Monoclinic SrCaMg2Hg4Al4 from first principles

SrCaMg2Hg4Al4 was built from CaMgZn2Al2 (P-3m1) by replacing Zn by Hg, then replacing 50% of the Ca by Sr in an ordered pattern.

Method
Structure relaxed by r2SCAN in the program VASP. Relaxed separately: PBEsol (VASP) and the machine-learned potential PET-MAD-S 1.6.

Computing times, on virtual CPUs of a shared Intel Xeon server
Method | k-points | One run
r2SCAN (VASP) | 8×8×8 | not given
r2SCAN (GPAW) | 8×8×8 | 37 min on 8 CPUs
PBEsol (VASP) | 8×8×8 | not given
MS0 (VASP) | 8×8×8 | not given
PET-MAD-S 1.6 | n/a | under 1 s on 1 CPU
One run is the wall time to compute the 12-atom cell from scratch, at fixed geometry with those k-points, plus any analysis of its bands, orbitals and charges, which differs between methods.

The density of states is a broadened average over interpolated bands, and can be 20% or more from the value at the Fermi level itself.

Structure
Monoclinic, C2/m (No. 12), with a = 16.864 Å, b = 4.578 Å, c = 7.944 Å, β = 117.8°
Mg 4i (0.2508, 0, 0.253)
Al 4i (0.3520, 0, 0.021), 4i (0.1438, 0, 0.477)
Sr 2a (0, 0, 0)
Ca 2d (0, 1/2, 1/2)
Hg 4i (0.1415, 0, 0.806), 4i (0.6435, 0, 0.309)

Properties
Property | Method and value
Formation energy (eV/atom) | r2SCAN gives −0.272, PBEsol gives −0.299, PET-MAD-S 1.6 gives −0.277
Volume per atom (Å³) | r2SCAN gives 22.60, PBEsol gives 22.12, PET-MAD-S 1.6 gives 22.35
Bulk modulus (GPa) | PET-MAD-S 1.6 gives 57
Density of states within 0.4 eV of E_F (states/eV per atom) | r2SCAN gives 0.34, PBEsol gives 0.38

It has no band gap in r2SCAN.

Stability
At 0 K, PET-MAD-S 1.6 finds no imaginary vibration in a supercell of 24 atoms. Its r2SCAN energy of mixing from CaMgHg2Al2 and SrMgHg2Al2 in the P-3m1 structure is +6 meV/atom.